Cubic LiLaScCd from first principles

LiLaScCd was derived from MgLaScIn (F-43m) by replacing In by Cd, then replacing Mg by Li.

r2SCAN: meta-GGA DFT (our DFT code), gave the structure
HSE06: hybrid DFT (our DFT code), relaxed for itself
PBEsol: plane-wave DFT (our DFT code), relaxed for itself
PET-OMat-S: machine-learned potential, relaxed for itself

Computing times, on virtual CPUs of a shared Intel Xeon server
Method | k-points | One run
r2SCAN (our DFT code) | 9×9×9 | 2.4 min on 1 CPU
PBEsol (our DFT code) | 9×9×9 | 48 s on 1 CPU
TASK (VASP) | 9×9×9 | not given
rSCAN (GPAW) | 9×9×9 | not given
HSE06 (our DFT code) | 7×7×7 | 92 s on 4 CPUs
HSE03 (our DFT code) | 7×7×7 | 88 s on 4 CPUs
PET-OMat-S | n/a | under 1 s on 1 CPU
One run is the wall time to compute the 4-atom cell from scratch, at fixed geometry with those k-points, plus any analysis of its bands, orbitals and charges, which differs between methods.

HSE06 tends to make a metal's bands too wide and its moments too large, so a GGA is often nearer to measurement. The density of states is a broadened average over interpolated bands, and can be 20% or more from the value at the Fermi level itself.

The crystal is cubic (F-43m). Its primitive cell in POSCAR format:
LiLaScCd
1.0
2.6401 -2.6401 3.7337
-2.6401 2.6401 3.7337
-2.6401 -2.6401 -3.7337
Li Sc Cd La
1 1 1 1
Direct
0.25 0.75 0.5
0.5 0.5 0
0.75 0.25 0.5
0 0 0

Formation energy (eV/atom): r2SCAN gives −0.104, HSE06 gives −0.123, PBEsol gives −0.062, PET-OMat-S gives −0.081
Volume per atom (Å³): r2SCAN gives 26.03, HSE06 gives 26.14, PBEsol gives 24.91, PET-OMat-S gives 26.10
Bulk modulus (GPa): HSE06 gives 45, PBEsol gives 46, PET-OMat-S gives 41
Density of states at E_F (states/eV per atom): r2SCAN gives 1.27, HSE06 gives 0.97, PBEsol gives 1.47
Shear modulus (GPa): HSE06 gives 21, PBEsol gives 16, PET-OMat-S gives 14
Debye temperature from elasticity (K): HSE06 gives 233, PBEsol gives 206, PET-OMat-S gives 191
Highest phonon at Γ (cm⁻¹): r2SCAN gives 278, HSE06 gives 281, PBEsol gives 281, PET-OMat-S gives 265

It has no band gap in r2SCAN, and the states at the Fermi level are mainly Sc d and La d. It has none in HSE06 or HSE03 either.

At 0 K, r2SCAN finds no imaginary vibration at the zone centre.